Relaxed structures: PdTe

Films of PdTe with (10-10) faces were cut to different thicknesses. Each has the bulk's composition, and bare surfaces. The in-plane lattice was held at the bulk's, and all atoms relaxed.

PdTe (P63/mmc), relaxed in SCAN+rVV10 (VASP):
{"group": "P6_3/mmc", "cell": {"a": 4.148, "c": 5.641}, "sites": [["Pd", "2a", 0, 0, 0], ["Te", "2c", "1/3", "2/3", 0.25]]}

PdTe (P63/mmc), relaxed in LDA (SIESTA):
{"group": "P6_3/mmc", "cell": {"a": 4.168, "c": 5.573}, "sites": [["Pd", "2a", 0, 0, 0], ["Te", "2c", "1/3", "2/3", 0.25]]}

The (10-10) surface of PdTe (P63/mmc), 3.6 Å film, relaxed in r2SCAN (our DFT code):
4
Lattice="4.1838 0 0 0 5.7359 0 0 0 15.4014" pbc="T T F"
Te 0 1.434 6.756
Pd 2.092 0 7.701
Pd 2.092 2.868 7.701
Te 0 4.302 8.645

The (10-10) surface of PdTe (P63/mmc), 3.6 Å film, relaxed in PBEsol (our DFT code):
4
Lattice="4.1592 0 0 0 5.6131 0 0 0 15.4014" pbc="T T F"
Te 0 1.403 6.749
Pd 2.08 0 7.701
Pd 2.08 2.807 7.701
Te 0 4.21 8.652

The (10-10) surface of PdTe (P63/mmc), 3.6 Å film, relaxed in SCAN+rVV10 (VASP):
4
Lattice="4.1481 0 0 0 5.6413 0 0 0 15.4014" pbc="T T F"
Te 0 1.41 6.764
Pd 2.074 0 7.701
Pd 2.074 2.821 7.701
Te 0 4.231 8.638

The (10-10) surface of PdTe (P63/mmc), 3.6 Å film, relaxed in LDA (SIESTA):
4
Lattice="4.1678 0 0 0 5.5725 0 0 0 15.4014" pbc="T T F"
Te 0 1.393 6.687
Pd 2.084 0 7.701
Pd 2.084 2.786 7.701
Te 0 4.179 8.714

The (10-10) surface of PdTe (P63/mmc), 7.2 Å film, relaxed in r2SCAN (our DFT code):
8
Lattice="4.1838 0 0 0 5.7359 0 0 0 19.0036" pbc="T T F"
Te 0 1.434 6.619
Pd 2.092 0.03 7.803
Pd 2.092 2.838 7.803
Te 0 4.302 8.727
Te 2.092 1.434 10.276
Pd 0 2.898 11.201
Pd 0 5.706 11.201
Te 2.092 4.302 12.384

The (10-10) surface of PdTe (P63/mmc), 7.2 Å film, relaxed in PBEsol (our DFT code):
8
Lattice="4.1592 0 0 0 5.6131 0 0 0 19.0036" pbc="T T F"
Te 0 1.403 6.654
Pd 2.08 0.022 7.807
Pd 2.08 2.784 7.807
Te 0 4.21 8.757
Te 2.08 1.403 10.247
Pd 0 2.829 11.197
Pd 0 5.591 11.197
Te 2.08 4.21 12.35

The (10-10) surface of PdTe (P63/mmc), 7.2 Å film, relaxed in SCAN+rVV10 (VASP):
8
Lattice="4.1481 0 0 0 5.6413 0 0 0 19.0036" pbc="T T F"
Te 0 1.41 6.659
Pd 2.074 0.03 7.833
Pd 2.074 2.791 7.833
Te 0 4.231 8.742
Te 2.074 1.41 10.261
Pd 0 2.85 11.17
Pd 0 5.612 11.17
Te 2.074 4.231 12.344

The (10-10) surface of PdTe (P63/mmc), 7.2 Å film, relaxed in LDA (SIESTA):
8
Lattice="4.1678 0 0 0 5.5725 0 0 0 19.0036" pbc="T T F"
Te 0 1.393 6.62
Pd 2.084 0.022 7.797
Pd 2.084 2.764 7.797
Te 0 4.179 8.782
Te 2.084 1.393 10.221
Pd 0 2.808 11.206
Pd 0 5.551 11.206
Te 2.084 4.179 12.384

The (10-10) surface of PdTe (P63/mmc), 10.8 Å film, relaxed in r2SCAN (our DFT code):
12
Lattice="4.1838 0 0 0 5.7359 0 0 0 22.6057" pbc="T T F"
Te 0 1.434 6.595
Pd 2.092 0.018 7.769
Pd 2.092 2.85 7.769
Te 0 4.302 8.779
Te 2.092 1.434 10.188
Pd 0 0 11.303
Pd 0 2.868 11.303
Te 2.092 4.302 12.418
Te 0 1.434 13.827
Pd 2.092 2.886 14.836
Pd 2.092 5.718 14.836
Te 0 4.302 16.011

The (10-10) surface of PdTe (P63/mmc), 10.8 Å film, relaxed in PBEsol (our DFT code):
12
Lattice="4.1592 0 0 0 5.6131 0 0 0 22.6057" pbc="T T F"
Te 0 1.403 6.652
Pd 2.08 0.013 7.795
Pd 2.08 2.794 7.795
Te 0 4.21 8.818
Te 2.08 1.403 10.188
Pd 0 0 11.303
Pd 0 2.807 11.303
Te 2.08 4.21 12.417
Te 0 1.403 13.788
Pd 2.08 2.819 14.811
Pd 2.08 5.6 14.811
Te 0 4.21 15.954

The (10-10) surface of PdTe (P63/mmc), 10.8 Å film, relaxed in SCAN+rVV10 (VASP):
12
Lattice="4.1481 0 0 0 5.6413 0 0 0 22.6057" pbc="T T F"
Te 0 1.41 6.638
Pd 2.074 0.018 7.797
Pd 2.074 2.803 7.797
Te 0 4.231 8.805
Te 2.074 1.41 10.192
Pd 0 0 11.303
Pd 0 2.821 11.303
Te 2.074 4.231 12.413
Te 0 1.41 13.801
Pd 2.074 2.839 14.809
Pd 2.074 5.623 14.809
Te 0 4.231 15.967

The (10-10) surface of PdTe (P63/mmc), 10.8 Å film, relaxed in LDA (SIESTA):
12
Lattice="4.1678 0 0 0 5.5725 0 0 0 22.6057" pbc="T T F"
Te 0 1.393 6.614
Pd 2.084 0.01 7.777
Pd 2.084 2.776 7.777
Te 0 4.179 8.835
Te 2.084 1.393 10.172
Pd 0 0 11.303
Pd 0 2.786 11.303
Te 2.084 4.179 12.434
Te 0 1.393 13.771
Pd 2.084 2.796 14.829
Pd 2.084 5.562 14.829
Te 0 4.179 15.991

The (10-10) surface of PdTe (P63/mmc), 14.4 Å film, relaxed in r2SCAN (our DFT code):
16
Lattice="4.1838 0 0 0 5.7359 0 0 0 26.2078" pbc="T T F"
Te 0 1.434 6.581
Pd 2.092 0.014 7.75
Pd 2.092 2.854 7.75
Te 0 4.302 8.768
Te 2.092 1.434 10.161
Pd 0 0 11.273
Pd 0 2.868 11.273
Te 2.092 4.302 12.465
Te 0 1.434 13.742
Pd 2.092 0 14.935
Pd 2.092 2.868 14.935
Te 0 4.302 16.047
Te 2.092 1.434 17.44
Pd 0 2.882 18.458
Pd 0 5.722 18.458
Te 2.092 4.302 19.627

The (10-10) surface of PdTe (P63/mmc), 14.4 Å film, relaxed in PBEsol (our DFT code):
16
Lattice="4.1592 0 0 0 5.6131 0 0 0 26.2078" pbc="T T F"
Te 0 1.403 6.647
Pd 2.08 0.009 7.785
Pd 2.08 2.798 7.785
Te 0 4.21 8.818
Te 2.08 1.403 10.176
Pd 0 2.808 11.284
Pd 0 5.612 11.284
Te 2.08 4.21 12.479
Te 0 1.403 13.729
Pd 2.08 0.002 14.924
Pd 2.08 2.805 14.924
Te 0 4.21 16.032
Te 2.08 1.403 17.39
Pd 0 2.815 18.423
Pd 0 5.604 18.423
Te 2.08 4.21 19.56

The (10-10) surface of PdTe (P63/mmc), 14.4 Å film, relaxed in SCAN+rVV10 (VASP):
16
Lattice="4.1481 0 0 0 5.6413 0 0 0 26.2078" pbc="T T F"
Te 0 1.41 6.656
Pd 2.074 0.014 7.812
Pd 2.074 2.807 7.812
Te 0 4.231 8.821
Te 2.074 1.41 10.19
Pd 0 2.823 11.285
Pd 0 5.639 11.285
Te 2.074 4.231 12.477
Te 0 1.41 13.731
Pd 2.074 0.003 14.923
Pd 2.074 2.818 14.923
Te 0 4.231 16.018
Te 2.074 1.41 17.387
Pd 0 2.835 18.396
Pd 0 5.627 18.396
Te 2.074 4.231 19.552

The (10-10) surface of PdTe (P63/mmc), 14.4 Å film, relaxed in LDA (SIESTA):
16
Lattice="4.1678 0 0 0 5.5725 0 0 0 26.2078" pbc="T T F"
Te 0 1.393 6.608
Pd 2.084 0.008 7.767
Pd 2.084 2.779 7.767
Te 0 4.179 8.831
Te 2.084 1.393 10.161
Pd 0 2.788 11.283
Pd 0 5.571 11.283
Te 2.084 4.179 12.481
Te 0 1.393 13.727
Pd 2.084 0.002 14.925
Pd 2.084 2.784 14.925
Te 0 4.179 16.047
Te 2.084 1.393 17.377
Pd 0 2.794 18.44
Pd 0 5.565 18.44
Te 2.084 4.179 19.6
